Relaxed structures: Bi2TeO6

Hydrostatic pressure was applied to Bi2TeO6. The atoms and the lattice relaxed at each pressure.

Bi2TeO6 (Cmce), unstable to distortion according to a learned potential, relaxed in SG4 (VASP):
{"group": "Cmce", "cell": {"a": 5.385, "b": 16.549, "c": 5.403}, "sites": [["Bi", "8f", 0, 0.1725, 0.5099], ["O", "8e", 0.25, 0.0306, 0.25], ["O", "8e", 0.25, 0.2494, 0.75], ["O", "8f", 0, 0.1108, 0.9205], ["Te", "4a", 0, 0, 0]]}

Bi2TeO6 (Cmce), at 3 GPa, relaxed in r2SCAN (VASP):
{"group": "Cmce", "cell": {"a": 5.351, "b": 16.404, "c": 5.369}, "sites": [["Bi", "8f", 0, 0.1719, 0.5097], ["O", "8e", 0.25, 0.0267, 0.25], ["O", "8e", 0.25, 0.2492, 0.75], ["O", "8f", 0, 0.1111, 0.9278], ["Te", "4a", 0, 0, 0]]}

Bi2TeO6 (Cmce), at 3 GPa, relaxed in PBEsol (VASP):
{"group": "Cmce", "cell": {"a": 5.354, "b": 16.319, "c": 5.388}, "sites": [["Bi", "8f", 0, 0.1718, 0.5078], ["O", "8e", 0.25, 0.0306, 0.25], ["O", "8e", 0.25, 0.2498, 0.75], ["O", "8f", 0, 0.1122, 0.9229], ["Te", "4a", 0, 0, 0]]}

Bi2TeO6 (Cmce), at 6 GPa, relaxed in r2SCAN (VASP):
{"group": "Cmce", "cell": {"a": 5.324, "b": 16.174, "c": 5.353}, "sites": [["Bi", "8f", 0, 0.1712, 0.5082], ["O", "8e", 0.25, 0.0258, 0.25], ["O", "8e", 0.25, 0.2499, 0.75], ["O", "8f", 0, 0.1127, 0.932], ["Te", "4a", 0, 0, 0]]}

Bi2TeO6 (Cmce), at 6 GPa, relaxed in PBEsol (VASP):
{"group": "Cmce", "cell": {"a": 5.326, "b": 16.085, "c": 5.372}, "sites": [["Bi", "8f", 0, 0.1711, 0.5065], ["O", "8e", 0.25, 0.0298, 0.25], ["O", "8e", 0.25, 0.2496, 0.25], ["O", "8f", 0, 0.1138, 0.9268], ["Te", "4a", 0, 0, 0]]}

Bi2TeO6 (Cmce), at 9 GPa, relaxed in r2SCAN (VASP):
{"group": "Cmce", "cell": {"a": 5.302, "b": 15.959, "c": 5.339}, "sites": [["Bi", "8f", 0, 0.1705, 0.5072], ["O", "8e", 0.25, 0.0247, 0.25], ["O", "8e", 0.25, 0.2496, 0.25], ["O", "8f", 0, 0.1141, 0.9362], ["Te", "4a", 0, 0, 0]]}

Bi2TeO6 (Cmce), at 9 GPa, relaxed in PBEsol (VASP):
{"group": "Cmce", "cell": {"a": 5.302, "b": 15.859, "c": 5.359}, "sites": [["Bi", "8f", 0, 0.1704, 0.5056], ["O", "8e", 0.25, 0.0289, 0.25], ["O", "8e", 0.25, 0.2491, 0.25], ["O", "8f", 0, 0.1153, 0.9307], ["Te", "4a", 0, 0, 0]]}

Bi2TeO6 (Cmce), at 9 GPa, relaxed in SG4 (VASP):
{"group": "Cmce", "cell": {"a": 5.301, "b": 15.822, "c": 5.357}, "sites": [["Bi", "8f", 0, 0.1702, 0.5058], ["O", "8e", 0.25, 0.0281, 0.25], ["O", "8e", 0.25, 0.249, 0.25], ["O", "8f", 0, 0.1156, 0.9327], ["Te", "4a", 0, 0, 0]]}
